Crystal record: Cd3Hg2Se3S2 (Cm)

This crystal was derived from Cd3Zn2Se5 (Imm2; itself made from CdSe by substitution) by replacing Zn by Hg, then replacing 40% of the Se by S in an ordered pattern.

Method
Structure relaxed by HSE06 in the program VASP. Relaxed separately: r2SCAN (VASP) and the machine-learned potential PET-MAD-S 1.6.

Computing times, on virtual CPUs of a shared Intel Xeon server
Method | k-points | One run
HSE06 (VASP) | 3×3×3 | 6 min on 12 CPUs
r2SCAN (VASP) | 6×6×6 | 3.8 min on 8 CPUs
PET-MAD-S 1.6 | n/a | under 1 s on 1 CPU
One run is the wall time to compute the 10-atom cell from scratch, at fixed geometry with those k-points, plus any analysis of its bands, orbitals and charges, which differs between methods. Semilocal runs correct the energies, forces and stresses of HSE06 (VASP) for a coarse k-mesh, and a single run's time leaves them out.

Spin-orbit coupling is left out of the properties listed below, though the crystal holds Hg. The formation energy's elemental references include the S8 molecule. The HSE06 k-mesh is coarse, which can put its gap about 0.1 eV off.

Structure
The crystal is monoclinic (Cm). Its primitive cell in POSCAR format:
Cd3Hg2Se3S2
1.0
-4.2847 0 0
0 -0.0004 -6.0598
2.1423 -10.7075 -3.0306
Hg Se S Cd
2 3 2 3
Direct
0.8003 0.1923 0.6007
0.1989 0.8117 0.3978
0.3005 0.4529 0.6009
0.0993 0.6491 0.1987
0.4998 0.2506 0.9997
0.7015 0.0479 0.403
0.899 0.8483 0.7981
0.6041 0.3868 0.2083
0.9958 0.9975 0.9915
0.4006 0.6131 0.8012

Properties
Property | Method and value
Band gap (eV) | HSE06 gives 0.95, r2SCAN gives 0.40
Formation energy (eV/atom) | HSE06 gives −0.550, r2SCAN gives −0.541, PET-MAD-S 1.6 gives −0.564
Volume per atom (Å³) | HSE06 gives 27.80, r2SCAN gives 27.77, PET-MAD-S 1.6 gives 27.74
Bulk modulus (GPa) | PET-MAD-S 1.6 gives 51

In HSE06 the valence edge is mainly Se p and S p; the conduction edge is mainly Hg s, Cd s and Se s. PBEsol in the program VASP disagrees on the band gap, giving 0.00 eV.

Stability
At 0 K, PET-MAD-S 1.6 finds no imaginary vibration in a supercell of 80 atoms. Its HSE06 energy of mixing from Cd3Hg2Se5 and Cd3Hg2S5 in the Imm2 structure is +7 meV/atom.